Relaxed structures: Sc2InGaO6

Shear strain was applied to Sc2InGaO6 between [0001] and [11-20]. The strain is the decrease of the right angle between them, in hundredths of a radian. Only the atoms relaxed in the strained cells.

Sc2InGaO6 (R3), +1.5% shear strain between [0001] and [11-20], relaxed in PBEsol (Quantum ESPRESSO):
10
Lattice="-4.6381 2.6103 1.5273 -4.6579 -0.0349 -3.0545 -4.6778 -2.6802 1.5273" pbc="T T T"
O -5.807 -1.166 -1.604
O -8.129 0.681 -1.582
O -5.78 1.91 -0.163
Sc -11.998 -0.091 0
Ga -9.029 -0.063 0
In -5.025 -0.041 0.001
Sc -2.031 -0.011 0
O -8.149 -1.8 0.154
O -8.121 0.944 1.424
O -5.801 -0.886 1.769

Sc2InGaO6 (R3), +3% shear strain between [0001] and [11-20], relaxed in PBEsol (Quantum ESPRESSO):
10
Lattice="-4.6183 2.5754 1.5273 -4.6579 -0.0699 -3.0545 -4.6976 -2.7152 1.5273" pbc="T T T"
O -5.818 -1.215 -1.598
O -8.125 0.626 -1.581
O -5.764 1.867 -0.163
Sc -11.998 -0.183 0
Ga -9.027 -0.125 0
In -5.026 -0.082 0.002
Sc -2.03 -0.022 0.001
O -8.164 -1.862 0.155
O -8.109 0.885 1.42
O -5.807 -0.937 1.765

Sc2InGaO6 (R3), +4.5% shear strain between [0001] and [11-20], relaxed in PBEsol (Quantum ESPRESSO):
10
Lattice="-4.5984 2.5405 1.5273 -4.6579 -0.1048 -3.0545 -4.7175 -2.7501 1.5273" pbc="T T T"
O -5.83 -1.263 -1.592
O -8.121 0.57 -1.581
O -5.749 1.824 -0.163
Sc -11.998 -0.274 0
Ga -9.024 -0.188 -0.001
In -5.028 -0.123 0.003
Sc -2.029 -0.033 0.001
O -8.179 -1.923 0.156
O -8.097 0.825 1.415
O -5.814 -0.988 1.761
